Cubic YPt4Ag from first principles

YPt4Ag was modelled from CaPt4Ag (F-43m) by replacing Ca by Y.

Structure relaxed by r2SCAN in our DFT code. Relaxed separately: PBEsol (our DFT code).

Computing times, on virtual CPUs of a shared AMD EPYC server
Method | k-points | One run
r2SCAN (our DFT code) | 9×9×9 | 32 s on 1 CPU
PBEsol (our DFT code) | 9×9×9 | 25 s on 1 CPU
SCAN (GPAW) | 9×9×9 | not given
MS-B86bl (VASP) | 9×9×9 | not given
HSE06 (our DFT code) | 7×7×7 | 53 s on 6 CPUs
N12-SX (VASP) | 8×8×8 | not given
One run is the wall time to compute the 6-atom cell from scratch, at fixed geometry with those k-points, plus any analysis of its bands, orbitals and charges, which differs between methods. N12-SX (VASP) takes its exact exchange from every second k-point along each axis.

The plasma energy is the unscreened one, from the bands' slopes on the Fermi surface, which was sampled on a fine grid of its own, and not on the k-mesh. It is not the plasmon's energy, which is shifted by transitions between bands. Among metals that have been measured, Drude fits to optical data mostly come within 10% of such values for simple and noble metals. They are up to about 40% lower for transition metals and their compounds, and lower still for strongly correlated ones. Spin-orbit coupling can matter with Pt: in tests on metals with 5d elements, it lowered the plasma energy by 5% typically and 17% at most. The product ρλ of resistivity and mean free path follows from the Fermi surface alone, which was sampled on a fine grid of its own, and not on the k-mesh. It assumes one mean free path λ for all electrons, and gives neither ρ nor λ by itself. The smaller it is, the less resistivity a thin film's or wire's surfaces add. As a guide to real films it is rough: among metals that have been measured, fits to resistivity against thickness match it for some, and are larger for most, at times tenfold. Spin-orbit coupling can matter with Pt: in tests on W and Pt, it raised ρλ by 10 to 25%.

Method | Formation energy (eV/atom) | Volume per atom (Å³) | Drude plasma energy (mean over directions), in eV | Resistivity times mean free path, ρλ (mean over directions), in 10⁻¹⁶ Ω m²
r2SCAN | −0.791 | 17.76 | 5.06 | 10.4
PBEsol | −0.704 | 17.38 | 4.93 | 10.4

It has no band gap in r2SCAN, and the states at the Fermi level are mainly Pt d. It has none in HSE06 or N12-SX either.

At 0 K, PBEsol finds an imaginary vibration in a supercell of 48 atoms, which may only come from too few k-points.

The crystal is cubic (F-43m). Its primitive cell in JSON:
{"lattice_angstrom": [[0.0, 3.7628, 3.7628], [3.7628, 0.0, 3.7628], [3.7628, 3.7628, 0.0]], "species": ["Y", "Ag", "Pt", "Pt", "Pt", "Pt"], "fractional": [[0.0, 0.0, 0.0], [0.75, 0.75, 0.75], [0.3755, 0.8736, 0.3755], [0.3755, 0.3755, 0.8736], [0.3755, 0.3755, 0.3755], [0.8736, 0.3755, 0.3755]]}